Relaxed structures: Fe2Pt3Ni3

Biaxial strain was applied to Fe2Pt3Ni3 in the (001) plane. Positive strain is tensile. The atoms and the rest of the lattice relaxed, so that the only stress is the imposed one.

Fe2Pt3Ni3 (P4mm), spin-polarized, relaxed in PBEsol (VASP):
{"group": "P4mm", "cell": {"a": 3.748, "c": 7.16}, "sites": [["Fe", "1a", 0, 0, 0.5188], ["Fe", "1a", 0, 0, 0.9816], ["Ni", "1b", 0.5, 0.5, 0.5157], ["Ni", "2c", 0, 0.5, 0.7396], ["Pt", "1b", 0.5, 0.5, 0.9807], ["Pt", "2c", 0, 0.5, 0.262]]}

Fe2Pt3Ni3 (P4mm), -2% biaxial strain in the (001) plane, spin-polarized, relaxed in PBEsol (VASP):
{"group": "P4mm", "cell": {"a": 3.673, "c": 7.348}, "sites": [["Fe", "1a", 0, 0, 0.5183], ["Fe", "1a", 0, 0, 0.9822], ["Ni", "1b", 0.5, 0.5, 0.5147], ["Ni", "2c", 0, 0.5, 0.7399], ["Pt", "1b", 0.5, 0.5, 0.9816], ["Pt", "2c", 0, 0.5, 0.2617]]}

Fe2Pt3Ni3 (P4mm), -1% biaxial strain in the (001) plane, spin-polarized, relaxed in PBEsol (VASP):
{"group": "P4mm", "cell": {"a": 3.71, "c": 7.254}, "sites": [["Fe", "1a", 0, 0, 0.5185], ["Fe", "1a", 0, 0, 0.9819], ["Ni", "1b", 0.5, 0.5, 0.5151], ["Ni", "2c", 0, 0.5, 0.7398], ["Pt", "1b", 0.5, 0.5, 0.9812], ["Pt", "2c", 0, 0.5, 0.2618]]}

Fe2Pt3Ni3 (P4mm), +1% biaxial strain in the (001) plane, spin-polarized, relaxed in PBEsol (VASP):
{"group": "P4mm", "cell": {"a": 3.785, "c": 7.067}, "sites": [["Fe", "1a", 0, 0, 0.5191], ["Fe", "1a", 0, 0, 0.9812], ["Ni", "1b", 0.5, 0.5, 0.5163], ["Ni", "2c", 0, 0.5, 0.7394], ["Pt", "1b", 0.5, 0.5, 0.9801], ["Pt", "2c", 0, 0.5, 0.2623]]}

Fe2Pt3Ni3 (P4mm), +2% biaxial strain in the (001) plane, spin-polarized, relaxed in PBEsol (VASP):
{"group": "P4mm", "cell": {"a": 3.823, "c": 6.971}, "sites": [["Fe", "1a", 0, 0, 0.5196], ["Fe", "1a", 0, 0, 0.9807], ["Ni", "1b", 0.5, 0.5, 0.517], ["Ni", "2c", 0, 0.5, 0.7391], ["Pt", "1b", 0.5, 0.5, 0.9794], ["Pt", "2c", 0, 0.5, 0.2625]]}

Fe2Pt3Ni3 (P4mm), +2% biaxial strain in the (001) plane, other dimensions held, spin-polarized, relaxed in PBEsol (VASP):
{"group": "P4mm", "cell": {"a": 3.823, "c": 7.16}, "sites": [["Fe", "1a", 0, 0, 0.5181], ["Fe", "1a", 0, 0, 0.9821], ["Ni", "1b", 0.5, 0.5, 0.5153], ["Ni", "2c", 0, 0.5, 0.74], ["Pt", "1b", 0.5, 0.5, 0.9805], ["Pt", "2c", 0, 0.5, 0.262]]}
